Relaxed structures: AuCu2In

In AuCu2In, one Au atom in 9 was replaced by Ag or Pt. All runs used one cell of 36 atoms, in which the atoms and the lattice relaxed.

AuCu2In (I-4m2), relaxed in r2SCAN:
{"group": "I-4m2", "cell": {"a": 3.914, "c": 8.025}, "sites": [["Au", "2b", 0, 0, 0.5], ["Cu", "2a", 0, 0, 0], ["Cu", "2d", 0, 0.5, 0.75], ["In", "2c", 0, 0.5, 0.25]]}

AuCu2In (I-4m2), relaxed in PBEsol:
{"group": "I-4m2", "cell": {"a": 3.881, "c": 8.008}, "sites": [["Au", "2b", 0, 0, 0.5], ["Cu", "2a", 0, 0, 0], ["Cu", "2d", 0, 0.5, 0.75], ["In", "2c", 0, 0.5, 0.25]]}

Ag substituting for Au in AuCu2In (I-4m2), 1 in 9, relaxed in r2SCAN:
{"group": "I-4m2", "cell": {"a": 11.737, "c": 8.031}, "sites": [["Ag", "2b", 0, 0, 0.5], ["Au", "8g", 0.1671, 0.1671, 0], ["Au", "8i", 0, 0.3322, 0.4998], ["Cu", "2a", 0, 0, 0], ["Cu", "2c", 0, 0.5, 0.25], ["Cu", "8g", 0.1665, 0.1665, 0.5], ["Cu", "8h", 0.1665, 0.3335, 0.75], ["Cu", "8i", 0, 0.1663, 0.2486], ["Cu", "8i", 0, 0.3339, 0.999], ["In", "2d", 0, 0.5, 0.75], ["In", "8h", 0.1666, 0.3334, 0.25], ["In", "8i", 0, 0.1661, 0.7504]]}

Ag substituting for Au in AuCu2In (I-4m2), 1 in 9, relaxed in PBEsol:
{"group": "I-4m2", "cell": {"a": 11.641, "c": 8.007}, "sites": [["Ag", "2b", 0, 0, 0.5], ["Au", "8g", 0.1669, 0.1669, 0], ["Au", "8i", 0, 0.3325, 0.4998], ["Cu", "2a", 0, 0, 0], ["Cu", "2c", 0, 0.5, 0.25], ["Cu", "8g", 0.1667, 0.1667, 0.5], ["Cu", "8h", 0.1666, 0.3334, 0.75], ["Cu", "8i", 0, 0.1665, 0.2489], ["Cu", "8i", 0, 0.3337, 0.999], ["In", "2d", 0, 0.5, 0.75], ["In", "8h", 0.1666, 0.3334, 0.25], ["In", "8i", 0, 0.1659, 0.7499]]}

Ag substituting for Au in AuCu2In (I-4m2), 1 in 9, relaxed in HSE06:
{"group": "I-4m2", "cell": {"a": 11.771, "c": 8.164}, "sites": [["Ag", "2b", 0, 0, 0.5], ["Au", "8g", 0.1673, 0.1673, 0], ["Au", "8i", 0, 0.3318, 0.4997], ["Cu", "2a", 0, 0, 0], ["Cu", "2c", 0, 0.5, 0.25], ["Cu", "8g", 0.1666, 0.1666, 0.5], ["Cu", "8h", 0.1665, 0.3335, 0.75], ["Cu", "8i", 0, 0.1664, 0.2476], ["Cu", "8i", 0, 0.3343, 0.9993], ["In", "2d", 0, 0.5, 0.75], ["In", "8h", 0.1666, 0.3334, 0.25], ["In", "8i", 0, 0.1665, 0.7512]]}

Pt substituting for Au in AuCu2In (I-4m2), 1 in 9, relaxed in r2SCAN:
{"group": "I-4m2", "cell": {"a": 11.712, "c": 8.026}, "sites": [["Au", "8g", 0.1661, 0.1661, 0], ["Au", "8i", 0, 0.3346, 0.5003], ["Cu", "2a", 0, 0, 0], ["Cu", "2c", 0, 0.5, 0.25], ["Cu", "8g", 0.1659, 0.1659, 0.5], ["Cu", "8h", 0.1666, 0.3334, 0.75], ["Cu", "8i", 0, 0.1667, 0.2554], ["Cu", "8i", 0, 0.3311, 0.9984], ["In", "2d", 0, 0.5, 0.75], ["In", "8h", 0.1667, 0.3333, 0.25], ["In", "8i", 0, 0.1639, 0.7456], ["Pt", "2b", 0, 0, 0.5]]}

Pt substituting for Au in AuCu2In (I-4m2), 1 in 9, relaxed in PBEsol:
{"group": "I-4m2", "cell": {"a": 11.613, "c": 8.01}, "sites": [["Au", "8g", 0.1662, 0.1662, 0], ["Au", "8i", 0, 0.3344, 0.5003], ["Cu", "2a", 0, 0, 0], ["Cu", "2c", 0, 0.5, 0.25], ["Cu", "8g", 0.166, 0.166, 0.5], ["Cu", "8h", 0.1666, 0.3334, 0.75], ["Cu", "8i", 0, 0.1667, 0.2549], ["Cu", "8i", 0, 0.3314, 0.9984], ["In", "2d", 0, 0.5, 0.75], ["In", "8h", 0.1667, 0.3333, 0.25], ["In", "8i", 0, 0.1641, 0.746], ["Pt", "2b", 0, 0, 0.5]]}

Pt substituting for Au in AuCu2In (I-4m2), 1 in 9, relaxed in HSE06:
{"group": "I-4m2", "cell": {"a": 11.73, "c": 8.169}, "sites": [["Au", "8g", 0.1657, 0.1657, 0], ["Au", "8i", 0, 0.3349, 0.5004], ["Cu", "2a", 0, 0, 0], ["Cu", "2c", 0, 0.5, 0.25], ["Cu", "8g", 0.1663, 0.1663, 0.5], ["Cu", "8h", 0.1666, 0.3334, 0.75], ["Cu", "8i", 0, 0.1672, 0.2558], ["Cu", "8i", 0, 0.3307, 0.998], ["In", "2d", 0, 0.5, 0.75], ["In", "8h", 0.1667, 0.3333, 0.25], ["In", "8i", 0, 0.1633, 0.7443], ["Pt", "2b", 0, 0, 0.5]]}
